Crystal record: NbRh2Al5 (Cm)

This crystal was built from TiNi2Al5 (Cm; itself made from Al by substitution) by replacing Ni by Rh, then replacing Ti by Nb.

Structure relaxed by r2SCAN in a DFT program. Relaxed separately: the hybrid HSE06, PBEsol and the machine-learned potential PET-OMAD-S.

Computing times, on virtual CPUs of a shared AMD EPYC server
Method | k-points | One run
r2SCAN | 13×9×13 | 2.6 min on 2 CPUs
PBEsol | 13×9×13 | 2.8 min on 1 CPU
HSE06 | 11×7×11 | 79 s on 12 CPUs
PET-OMAD-S | n/a | under 1 s on 1 CPU
One run is the wall time to compute the 8-atom cell from scratch, at fixed geometry with those k-points, plus any analysis of its bands, orbitals and charges, which differs between methods.

HSE06 tends to make a metal's bands too wide and its moments too large, so a GGA is often nearer to measurement. The density of states is a broadened average over interpolated bands, and can be 20% or more from the value at the Fermi level itself.

Property | r2SCAN | HSE06 | PBEsol | PET-OMAD-S
Formation energy (eV/atom) | −0.558 | −0.652 | −0.511 | −0.510
Volume per atom (Å³) | 14.97 | 14.94 | 14.87 | 14.85
Bulk modulus (GPa) | n/a | n/a | n/a | 141
Density of states at E_F (states/eV per atom) | 0.30 | 0.24 | 0.33 | n/a

It has no band gap in r2SCAN, and the states at the Fermi level are mainly Al p, Rh d and Nb d. It has none in HSE06 either.

At 0 K, PET-OMAD-S finds no imaginary vibration in a supercell of 64 atoms.

The crystal is monoclinic (Cm). Its primitive cell in extended XYZ format, in Å:
8
Lattice="0 -2.9423 0 -4.4304 0 -0.0066 -0.4853 1.4712 -9.1882" pbc="T T T"
Al -3.201 0 -9.175
Al -3.244 0 -4.31
Al -0.941 0 -7.242
Al -0.996 -1.471 -4.773
Al -1.594 0 -2.224
Nb -3.142 -1.471 -6.667
Rh -0.505 0 -0.015
Rh -3.824 -1.471 -2.37